Relaxed structures: La6PtSe5

Films of La6PtSe5 with (010) faces were cut to different thicknesses. Each has the bulk's composition, and bare surfaces. Indices refer to the conventional cell of the ordered crystal (C2/m). The in-plane lattice was held at the bulk's, and all atoms relaxed.

The (010) surface of La6PtSe5 (C2/m), 6.4 Å film, relaxed in r2SCAN:
12
Lattice="7.4906 -0.0084 0 -2.5111 7.0811 0 0 0 17.35" pbc="T T F"
Se 0 0 6.498
Se 2.49 3.536 6.494
La 5.057 1.86 6.698
La -0.078 5.213 6.698
Se 3.745 -0.004 8.675
La 1.144 1.841 8.675
Pt -1.256 3.541 8.675
La 3.835 5.231 8.675
La 5.057 1.86 10.652
La -0.078 5.213 10.652
Se 0 0 10.852
Se 2.49 3.536 10.856

The (010) surface of La6PtSe5 (C2/m), 6.4 Å film, relaxed in PBEsol:
12
Lattice="7.3726 -0.0032 0 -2.4668 6.9662 0 0 0 17.35" pbc="T T F"
Se 0 0 6.505
Se 2.453 3.481 6.501
La 4.952 1.795 6.711
La -0.046 5.168 6.711
Se 3.686 -0.002 8.675
La 1.147 1.799 8.675
Pt -1.233 3.483 8.675
La 3.759 5.164 8.675
La 4.952 1.795 10.639
La -0.046 5.168 10.639
Se 0 0 10.845
Se 2.453 3.481 10.849

The (010) surface of La6PtSe5 (C2/m), 12.8 Å film, relaxed in r2SCAN:
24
Lattice="7.4906 -0.0084 0 -2.5111 7.0811 0 0 0 23.73" pbc="T T F"
Se 0 0 6.4
Se 2.49 3.536 6.384
La 5.001 1.78 6.621
La -0.022 5.292 6.621
La 1.118 1.868 8.539
Pt -1.256 3.541 8.488
La 3.861 5.204 8.539
Se 3.745 -0.004 8.626
Se 0 0 10.734
La 5.024 1.827 10.763
Se 2.49 3.536 10.819
La -0.044 5.246 10.763
Se 3.745 -0.004 12.911
La 1.211 1.706 12.967
Se -1.256 3.541 12.996
La 3.768 5.367 12.967
Se 2.49 3.536 15.104
Pt 0 0 15.242
La 5.117 1.664 15.191
La -0.137 5.409 15.191
La 1.234 1.752 17.109
La 3.746 5.321 17.109
Se 3.745 -0.004 17.346
Se -1.256 3.541 17.33

The (010) surface of La6PtSe5 (C2/m), 12.8 Å film, relaxed in PBEsol:
24
Lattice="7.3726 -0.0032 0 -2.4668 6.9662 0 0 0 23.73" pbc="T T F"
Se 0 0 6.471
Se 2.453 3.481 6.457
La 4.91 1.737 6.698
La -0.004 5.226 6.698
Pt -1.233 3.483 8.543
La 1.147 1.805 8.615
La 3.759 5.158 8.615
Se 3.686 -0.002 8.681
Se 0 0 10.76
La 4.933 1.772 10.81
Se 2.453 3.481 10.828
La -0.027 5.19 10.81
Se 3.686 -0.002 12.902
La 1.206 1.707 12.92
La 3.7 5.256 12.92
Se -1.233 3.483 12.97
Se 2.453 3.481 15.049
La 4.992 1.674 15.115
La -0.087 5.288 15.115
Pt 0 0 15.187
La 1.229 1.743 17.032
La 3.677 5.22 17.032
Se 3.686 -0.002 17.273
Se -1.233 3.483 17.259

The (010) surface of La6PtSe5 (C2/m), 19.1 Å film, relaxed in r2SCAN:
36
Lattice="7.4906 -0.0084 0 -2.5111 7.0811 0 0 0 30.1101" pbc="T T F"
Se 0 0 6.345
Se 2.49 3.536 6.335
La 4.998 1.778 6.551
La -0.019 5.295 6.551
Pt -1.256 3.541 8.421
La 1.109 1.871 8.486
La 3.871 5.202 8.486
Se 3.745 -0.004 8.56
Se 0 0 10.689
La 5.03 1.824 10.705
La -0.05 5.249 10.705
Se 2.49 3.536 10.767
Se 3.745 -0.004 12.822
La 1.216 1.71 12.949
Se -1.256 3.541 12.909
La 3.764 5.363 12.949
Pt 0 0 15.055
La 5.031 1.713 15.055
Se 2.49 3.536 15.055
La -0.051 5.359 15.055
La 1.216 1.71 17.161
Se -1.256 3.541 17.201
La 3.764 5.363 17.161
Se 3.745 -0.004 17.288
Se 2.49 3.536 19.343
Se 0 0 19.421
La 5.03 1.824 19.405
La -0.05 5.249 19.405
Se 3.745 -0.004 21.55
La 1.109 1.871 21.624
La 3.871 5.202 21.624
Pt -1.256 3.541 21.689
La 4.998 1.778 23.559
La -0.019 5.295 23.559
Se 0 0 23.766
Se 2.49 3.536 23.775

The (010) surface of La6PtSe5 (C2/m), 19.1 Å film, relaxed in PBEsol:
36
Lattice="7.3726 -0.0032 0 -2.4668 6.9662 0 0 0 30.1101" pbc="T T F"
Se 0 0 6.47
Se 2.453 3.481 6.465
La 4.915 1.744 6.697
La -0.009 5.219 6.697
Pt -1.233 3.483 8.542
La 1.154 1.795 8.619
La 3.752 5.168 8.619
Se 3.686 -0.002 8.674
Se 0 0 10.772
La 4.942 1.778 10.796
Se 2.453 3.481 10.825
La -0.036 5.185 10.796
Se 3.686 -0.002 12.87
La 1.211 1.711 12.949
La 3.695 5.252 12.949
Se -1.233 3.483 12.951
Pt 0 0 15.055
La 4.935 1.701 15.055
Se 2.453 3.481 15.055
La -0.029 5.262 15.055
Se 3.686 -0.002 17.24
La 1.211 1.711 17.161
Se -1.233 3.483 17.159
La 3.695 5.252 17.161
Se 0 0 19.338
La 4.942 1.778 19.315
Se 2.453 3.481 19.286
La -0.036 5.185 19.315
Se 3.686 -0.002 21.436
La 1.154 1.795 21.491
La 3.752 5.168 21.491
Pt -1.233 3.483 21.568
La 4.915 1.744 23.413
La -0.009 5.219 23.413
Se 0 0 23.64
Se 2.453 3.481 23.645
